Relaxed structures: Hf3ZrO8

One point defect at a time was put into Hf3ZrO8: O vacancy (site 2 of 4); O vacancy (site 3 of 4); Hf vacancy (site 2 of 2). The perfect cell has 48 atoms. Its lattice was held, and the atoms relaxed.

A neutral O vacancy (site 2 of 4) in Hf3ZrO8 (P-4m2), 48-atom cell, relaxed in PBEsol:
47
Lattice="0 7.1427 0 -7.1427 0 0 3.5714 3.5714 10.3375" pbc="T T T"
Hf -3.558 0 0.001
Hf -0.014 0 0.001
O -3.561 1.786 1.034
O -0.01 1.786 1.034
O -3.561 5.356 1.034
O -0.01 5.356 1.034
O -5.357 3.571 1.524
O -1.786 7.143 1.533
O -1.786 3.571 1.564
O -5.357 7.143 1.64
Hf -5.357 1.806 2.575
Hf -1.786 1.762 2.594
Hf -5.357 5.337 2.575
Hf -1.786 5.38 2.594
O -3.597 1.704 3.617
O 0.025 1.704 3.617
O -3.597 5.439 3.617
O 0.025 5.439 3.617
O -5.357 3.571 4.106
O -1.786 3.571 4.123
O -1.786 7.143 4.125
Zr -3.622 7.143 5.134
Zr 0.051 7.143 5.134
Zr -3.578 3.571 5.195
Zr 0.007 3.571 5.195
O -3.577 5.349 6.209
O 0.005 5.349 6.209
O -3.577 8.937 6.209
O 0.005 8.937 6.209
O -1.786 3.571 6.739
O 1.786 3.571 6.716
O 1.786 7.143 6.666
O -1.786 7.143 6.752
Hf 1.786 5.363 7.742
Hf 1.786 8.922 7.742
Hf -1.786 5.373 7.757
Hf -1.786 8.913 7.757
O -3.575 5.356 8.787
O 0.004 5.356 8.787
O -3.575 8.93 8.787
O 0.004 8.93 8.787
O 1.786 3.571 9.29
O -1.786 7.143 9.313
O 1.786 7.143 9.279
O -1.786 3.571 9.353
Hf 0.006 7.143 10.336
Hf 3.565 7.143 10.336

A neutral O vacancy (site 3 of 4) in Hf3ZrO8 (P-4m2), 48-atom cell, relaxed in PBEsol:
47
Lattice="0 7.1427 0 -7.1427 0 0 3.5714 3.5714 10.3375" pbc="T T T"
Hf -3.56 0 -0.001
Hf -0.011 0 -0.001
Hf -7.122 3.571 0.011
Hf -3.592 3.571 0.011
O -3.646 1.766 1.037
O 0.075 1.766 1.037
O -3.646 5.377 1.037
O 0.075 5.377 1.037
O -1.786 3.571 1.548
O -1.786 7.143 1.537
O -5.357 3.571 1.557
Hf -5.357 1.728 2.541
Hf -5.357 5.415 2.541
Hf -1.786 1.78 2.606
Hf -1.786 5.363 2.606
O -3.569 1.779 3.608
O -0.003 1.779 3.608
O -3.569 5.364 3.608
O -0.003 5.364 3.608
O -1.786 3.571 4.135
O -5.357 7.143 4.06
O -1.786 7.143 4.119
O -5.357 3.571 4.15
Zr -3.588 3.571 5.166
Zr 0.017 3.571 5.166
Zr -3.577 7.143 5.157
Zr 0.006 7.143 5.157
O -3.571 5.361 6.21
O -0.001 5.361 6.21
O -3.571 8.924 6.21
O -0.001 8.924 6.21
O 1.786 3.571 6.733
O -1.786 7.143 6.711
O 1.786 7.143 6.701
O -1.786 3.571 6.766
Hf -1.786 5.369 7.756
Hf 1.786 5.361 7.758
Hf -1.786 8.917 7.756
Hf 1.786 8.924 7.758
O -3.571 5.367 8.791
O 0 5.367 8.791
O -3.571 8.919 8.791
O 0 8.919 8.791
O 1.786 3.571 9.289
O -1.786 7.143 9.294
O 1.786 7.143 9.32
O -1.786 3.571 9.384

A neutral Hf vacancy (site 2 of 2) in Hf3ZrO8 (P-4m2), 48-atom cell, spin-polarized, relaxed in PBEsol:
{"group": "I-4m2", "cell": {"a": 7.143, "c": 20.675}, "sites": [["Hf", "2b", 0, 0, 0.5], ["Hf", "4f", 0, 0.5, 0.5038], ["Hf", "16j", 0.2461, 0.2485, 0.8754], ["O", "8i", 0, 0.2392, 0.5515], ["O", "8i", 0, 0.2479, 0.8013], ["O", "8i", 0, 0.2492, 0.3011], ["O", "8i", 0, 0.2516, 0.6758], ["O", "8i", 0, 0.2518, 0.1759], ["O", "8i", 0, 0.2565, 0.0556], ["O", "8i", 0, 0.2638, 0.4259], ["O", "8i", 0, 0.2754, 0.9247], ["Zr", "2c", 0, 0.5, 0.25], ["Zr", "2d", 0, 0.5, 0.75], ["Zr", "4e", 0, 0, 0.2515]]}
